Crystal record: TlFeSi3O8 (P-1)

The starting structure is that of TlAlSi3O8 (P-1), with Al replaced by Fe.

VASP relaxed the atoms and the lattice in PBE+U, with PBE PAW potentials (O, Si, Fe_pv, Tl_d), a 520 eV cutoff, Gaussian smearing of 0.05 eV, U = 5.3 eV on Fe d and 4×4×3 k-points along the computed cell's own vectors. r2SCAN was run once at that geometry, with no U, from the same starting spins. The spins are collinear and spin–orbit coupling is left out, so no moment has an orbital part. An atom's moment is the part within a sphere round it, so the atoms' moments needn't add up to the cell's. In a test, such moments on V to Ni lay typically 0.2 to 0.4 μB from measured ordered moments. In a test, a search of spin orders like the one below ended with antiparallel spins for three in four known antiferromagnets, and with parallel ones for seven in eight ferromagnets.

Computing times, on virtual CPUs of a shared Intel Xeon server
Method | k-points | Work | Runs | Total CPU time
PBE+U (VASP) | 4×4×3 | 1 cell of 26 atoms, relaxed | 5 | 3.1 h
r2SCAN (VASP) | 4×4×3 | 1 cell of 26 atoms, fixed geometry | 1 | 1.7 h
A total includes any relaxation, mostly from another method's geometry, and further runs for band edges, spin states, other properties or references, whose cells and meshes can differ.

The PBE+U formation energy is against the pure elements, each relaxed by the same method but with no U on Fe. It includes the fitted corrections of Wang et al. (2021) that the Materials Project uses: −0.687 eV for each O and −2.256 eV for each Fe. In a test on known compounds, such values lay typically 0.05 eV per atom from measured enthalpies, and over 0.18 in one case of ten. It doesn't show whether the crystal is stable against other compounds.

Property | Method and value
Net spin moment of the 26-atom cell | PBE+U gives 0.00 μB, r2SCAN gives 0.00 μB
Formation energy | PBE+U gives −2.723 eV/atom
Volume | PBE+U gives 15.65 Å³ per atom

In PBE+U the state given has antiparallel spins that cancel, and a gap at the computed k-points. Its spins started with sizes of 5 μB on Fe. The crystal was first relaxed from a start with parallel spins, and one other pattern of signs was then tried at that geometry. That lay 6 meV per atom of Fe below the first state, so it was relaxed in its turn and is the one given. The first had parallel spins, with a net moment of 10.00 μB for this cell. So small a difference leaves the true order open. The relaxation kept the symmetry of the atoms and their starting spins. Any distortions of under 0.02 Å were then averaged out.

The crystal is triclinic (P-1). Its 26-atom cell in POSCAR format:
TlFeSi3O8
1.0
7.505 0.0192 0.0672
-1.827 7.5815 -0.0666
-2.1988 -3.5939 7.15
O Si Fe Tl
16 6 2 2
Direct
0.2088 0.6647 0.9698
0.2597 0.9962 0.6834
0.7912 0.3353 0.0302
0.7403 0.0038 0.3166
0.2582 0.7179 0.3768
0.2784 0.3599 0.7469
0.7418 0.2821 0.6232
0.7216 0.6401 0.2531
0.9625 0.8562 0.1461
0.0375 0.1438 0.8539
0.285 0.6552 0.6684
0.715 0.3448 0.3316
0.4038 0.0745 0.3107
0.4237 0.29 0.036
0.5962 0.9255 0.6893
0.5763 0.71 0.964
0.3363 0.6013 0.8441
0.3561 0.8293 0.6046
0.6637 0.3987 0.1559
0.6439 0.1707 0.3954
0.2471 0.1966 0.8282
0.7529 0.8034 0.1718
0.2092 0.8213 0.2049
0.7908 0.1787 0.7951
0.1438 0.3001 0.2703
0.8562 0.6999 0.7297

Spin moments in μB, in the same order of atoms:
PBE+U: 0.11 0.00 −0.11 0.00 0.12 0.00 −0.12 0.00 0.10 −0.10 0.00 0.00 0.12 0.00 −0.12 0.00 0.01 0.00 −0.01 0.00 −0.01 0.01 4.28 −4.28 0.00 0.00
r2SCAN: 0.14 0.00 −0.14 0.00 0.15 0.00 −0.15 0.00 0.14 −0.14 0.00 0.00 0.16 0.00 −0.16 0.00 0.01 0.00 −0.01 0.00 −0.01 0.01 4.10 −4.10 0.00 0.00